Relaxed structures: FeCo2NiB2

Films of FeCo2NiB2 with (110) faces were cut to different thicknesses. Each has the bulk's composition, and bare surfaces. Indices refer to the conventional cell of the ordered crystal (Fmm2). The in-plane lattice was held at the bulk's, and all atoms relaxed.

The (110) surface of FeCo2NiB2 (Fmm2), 3.6 Å film, spin-polarized, relaxed in PBEsol (Quantum ESPRESSO):
12
Lattice="6.9572 0 0 0 4.0955 0 0 0 15.9762" pbc="T T F"
Co 3.485 2.105 6.804
Fe 1.216 1.093 7.043
Ni 5.713 1.065 7.012
B 5.134 3.152 7.175
B 1.858 3.133 7.274
Co 3.465 0.098 7.97
Co 6.944 3.074 8.006
B 5.337 0.039 8.702
B 1.656 0.02 8.801
Fe 4.695 2.079 8.933
Ni 2.234 2.107 8.964
Co 0.006 1.068 9.172

The (110) surface of FeCo2NiB2 (Fmm2), 5.4 Å film, spin-polarized, relaxed in PBEsol (Quantum ESPRESSO):
18
Lattice="6.9572 0 0 0 4.0955 0 0 0 17.7676" pbc="T T F"
Co 3.467 2.136 6.664
Fe 1.198 1.09 7.069
Ni 5.748 1.073 7.132
B 1.799 3.168 7.181
B 5.184 3.185 7.192
Co 3.473 0.12 7.689
Co 0.012 3.14 8.106
B 1.706 0.067 8.884
B 5.268 0.067 8.884
Ni 2.295 2.115 8.884
Fe 4.626 2.115 8.884
Co 0.012 1.09 9.662
Co 3.473 0.014 10.078
B 5.184 1.044 10.575
B 1.799 1.061 10.587
Ni 5.748 3.157 10.636
Fe 1.198 3.14 10.699
Co 3.467 2.094 11.104

The (110) surface of FeCo2NiB2 (Fmm2), 7.2 Å film, spin-polarized, relaxed in PBEsol (Quantum ESPRESSO):
24
Lattice="6.9572 0 0 0 4.0955 0 0 0 19.559" pbc="T T F"
Co 3.468 2.108 6.685
Fe 1.213 1.091 7.088
Ni 5.74 1.065 7.117
B 1.831 3.138 7.201
B 5.154 3.158 7.185
Co 3.468 0.104 7.72
Co 0.004 3.122 8.047
B 5.227 0.047 8.848
B 1.741 0.045 8.868
Fe 4.626 2.088 8.913
Ni 2.321 2.093 8.965
Co 6.951 1.106 9.414
Co 3.472 0.085 10.145
Fe 1.148 3.199 10.646
Ni 5.8 3.194 10.594
B 1.748 1.144 10.711
B 5.22 1.147 10.691
Co 3.483 2.165 11.512
Co 6.947 1.088 11.839
Ni 2.261 0.126 12.442
B 1.675 2.129 12.374
B 5.309 2.149 12.358
Fe 4.691 0.101 12.471
Co 6.947 3.179 12.874
